Relaxed structures: CoNiGe2

Films of CoNiGe2 with (010) faces were cut to different thicknesses. Each has the bulk's composition, and bare surfaces. Indices refer to the conventional cell of the ordered crystal (Pmn21). The in-plane lattice was held at the bulk's, and all atoms relaxed.

The (010) surface of CoNiGe2 (Pmn21), 5.3 Å film, relaxed in PBE:
8
Lattice="5.9569 0 0 0 3.3905 0 0 0 17.6955" pbc="T T F"
Ge 2.487 1.695 6.549
Ni 4.787 1.695 7.487
Co 1.154 0 7.581
Ge 3.486 0 8.504
Ge 0.508 1.695 9.192
Co 4.132 1.695 10.114
Ni 1.808 0 10.208
Ge 5.466 0 11.146

The (010) surface of CoNiGe2 (Pmn21), 10.7 Å film, relaxed in PBE:
16
Lattice="5.9569 0 0 0 3.3905 0 0 0 23.0294" pbc="T T F"
Ge 2.467 1.695 6.57
Ni 4.768 1.695 7.478
Co 1.135 0 7.586
Ge 3.482 0 8.494
Ge 0.478 1.695 9.136
Ni 1.845 0 10.2
Co 4.163 1.695 10.16
Ge 5.49 0 11.194
Ge 2.511 1.695 11.836
Ni 4.824 1.695 12.83
Co 1.184 0 12.869
Ge 3.456 0 13.894
Ge 0.504 1.695 14.535
Co 4.113 1.695 15.443
Ni 1.79 0 15.551
Ge 5.446 0 16.459

The (010) surface of CoNiGe2 (Pmn21), 10.7 Å film, relaxed in r2SCAN:
16
Lattice="5.9107 0 0 0 3.3901 0 0 0 23.0294" pbc="T T F"
Ge 2.444 1.695 6.693
Ni 4.712 1.695 7.587
Co 1.143 0 7.666
Ge 3.453 0 8.551
Ge 0.478 1.695 9.185
Ni 1.814 0 10.223
Co 4.151 1.695 10.195
Ge 5.447 0 11.202
Ge 2.492 1.695 11.827
Co 1.196 0 12.834
Ni 4.77 1.695 12.806
Ge 3.433 0 13.844
Ge 0.498 1.695 14.478
Ni 1.757 0 15.443
Co 4.098 1.695 15.363
Ge 5.399 0 16.336

The (010) surface of CoNiGe2 (Pmn21), 16.0 Å film, relaxed in PBE:
24
Lattice="5.9569 0 0 0 3.3905 0 0 0 28.3632" pbc="T T F"
Ge 2.457 1.695 6.581
Ni 4.759 1.695 7.484
Co 1.119 0 7.584
Ge 3.474 0 8.502
Ge 0.473 1.695 9.136
Ni 1.837 0 10.204
Co 4.159 1.695 10.171
Ge 5.488 0 11.194
Ge 2.503 1.695 11.832
Ni 4.813 1.695 12.82
Co 1.188 0 12.876
Ge 3.471 0 13.883
Ge 0.492 1.695 14.48
Ni 1.835 0 15.543
Co 4.166 1.695 15.487
Ge 5.482 0 16.531
Ge 2.51 1.695 17.17
Co 1.181 0 18.192
Ni 4.815 1.695 18.159
Ge 3.451 0 19.227
Ge 0.496 1.695 19.861
Co 4.098 1.695 20.779
Ni 1.78 0 20.879
Ge 5.435 0 21.782

The (010) surface of CoNiGe2 (Pmn21), 16.0 Å film, relaxed in r2SCAN:
24
Lattice="5.9107 0 0 0 3.3901 0 0 0 28.3632" pbc="T T F"
Ge 2.437 1.695 6.756
Ni 4.703 1.695 7.646
Co 1.132 0 7.72
Ge 3.445 0 8.611
Ge 0.471 1.695 9.239
Ni 1.806 0 10.282
Co 4.144 1.695 10.256
Ge 5.444 0 11.253
Ge 2.485 1.695 11.878
Co 1.194 0 12.899
Ni 4.761 1.695 12.851
Ge 3.443 0 13.889
Ge 0.487 1.695 14.474
Ni 1.805 0 15.513
Co 4.15 1.695 15.464
Ge 5.44 0 16.485
Ge 2.489 1.695 17.11
Co 1.189 0 18.107
Ni 4.761 1.695 18.081
Ge 3.427 0 19.125
Ge 0.49 1.695 19.753
Co 4.087 1.695 20.643
Ni 1.748 0 20.718
Ge 5.392 0 21.607

The (010) surface of CoNiGe2 (Pmn21), 21.3 Å film, relaxed in PBE:
32
Lattice="5.9569 0 0 0 3.3905 0 0 0 33.6971" pbc="T T F"
Ge 2.449 1.695 6.584
Ni 4.754 1.695 7.485
Co 1.11 0 7.585
Ge 3.469 0 8.503
Ge 0.468 1.695 9.138
Ni 1.833 0 10.205
Co 4.154 1.695 10.172
Ge 5.483 0 11.195
Ge 2.5 1.695 11.835
Ni 4.809 1.695 12.824
Co 1.181 0 12.877
Ge 3.466 0 13.888
Ge 0.494 1.695 14.478
Ni 1.833 0 15.549
Co 4.166 1.695 15.494
Ge 5.486 0 16.531
Ge 2.508 1.695 17.166
Ni 4.811 1.695 18.148
Co 1.188 0 18.203
Ge 3.472 0 19.219
Ge 0.487 1.695 19.809
Co 4.16 1.695 20.82
Ni 1.831 0 20.873
Ge 5.478 0 21.862
Ge 2.504 1.695 22.502
Co 1.175 0 23.525
Ni 4.812 1.695 23.492
Ge 3.447 0 24.559
Ge 0.49 1.695 25.194
Co 4.088 1.695 26.112
Ni 1.776 0 26.212
Ge 5.428 0 27.113

The (010) surface of CoNiGe2 (Pmn21), 21.3 Å film, relaxed in r2SCAN:
32
Lattice="5.9107 0 0 0 3.3901 0 0 0 33.6971" pbc="T T F"
Ge 2.431 1.695 6.821
Ni 4.699 1.695 7.708
Co 1.124 0 7.782
Ge 3.44 0 8.673
Ge 0.466 1.695 9.302
Ni 1.802 0 10.344
Co 4.139 1.695 10.318
Ge 5.439 0 11.316
Ge 2.481 1.695 11.941
Ni 4.756 1.695 12.912
Co 1.189 0 12.96
Ge 3.438 0 13.95
Ge 0.487 1.695 14.53
Co 4.149 1.695 15.523
Ni 1.802 0 15.575
Ge 5.444 0 16.537
Ge 2.488 1.695 17.16
Ni 4.758 1.695 18.122
Co 1.193 0 18.174
Ge 3.443 0 19.167
Ge 0.482 1.695 19.747
Co 4.144 1.695 20.737
Ni 1.801 0 20.785
Ge 5.437 0 21.757
Ge 2.484 1.695 22.381
Co 1.184 0 23.379
Ni 4.757 1.695 23.353
Ge 3.422 0 24.395
Ge 0.485 1.695 25.024
Co 4.079 1.695 25.915
Ni 1.743 0 25.989
Ge 5.386 0 26.876
